Computed properties of AgCu2BiF8 (I-4)

The starting structure is a calculated one from the Alexandria database (agm004897739).

We optimised the atoms and lattice with plane-wave r2SCAN in VASP, keeping the symmetry. For comparison we relaxed it with PBEsol (VASP) and the machine-learned potential SevenNet-0+D3(BJ).

Computing times, on virtual CPUs of a shared Intel Xeon server
Method | k-points | One run
r2SCAN (VASP) | 7×7×7 | not given
r2SCAN (GPAW) | 7×7×7 | 8 min on 8 CPUs
PBEsol (VASP) | 7×7×7 | not given
SevenNet-0+D3(BJ) | n/a | under 1 s on 1 CPU
One run is the wall time to compute the 12-atom cell from scratch, at fixed geometry with those k-points, plus any analysis of its bands, orbitals and charges, which differs between methods.

The crystal is tetragonal (I-4). Its primitive cell in extended XYZ format, in Å:
12
Lattice="-2.7925 2.7925 5.1324 2.7925 -2.7925 5.1324 2.7925 2.7925 -5.1324" pbc="T T T"
F 1.671 -0.74 4.574
F 2.053 1.122 0.558
F 1.122 3.532 -0.558
F 0.74 1.671 5.69
F 1.623 1.928 3.075
F -0.864 1.169 2.058
F -1.623 3.657 3.075
F 0.864 4.416 2.058
Cu 0 0 5.132
Cu 0 2.792 2.566
Ag 0 0 0
Bi 2.792 0 2.566

Cu has 4 F at 1.91 Å; Ag has 8 F at 2.40 to 2.52 Å; Bi has 8 F at 2.31 to 2.42 Å.

Method | Formation energy (eV/atom) | Volume per atom (Å³) | Bulk modulus (GPa)
r2SCAN | −1.843 | 13.34 | n/a
PBEsol | −1.622 | 13.27 | n/a
SevenNet-0+D3(BJ) | −1.642 | 13.86 | 71

It has no band gap in r2SCAN. PBEsol+DMFT in the program w2dynamics has no result, as its Monte Carlo chains kept copper's hole in too low an orbital.

At 0 K, SevenNet-0+D3(BJ) finds no imaginary vibration at the zone centre.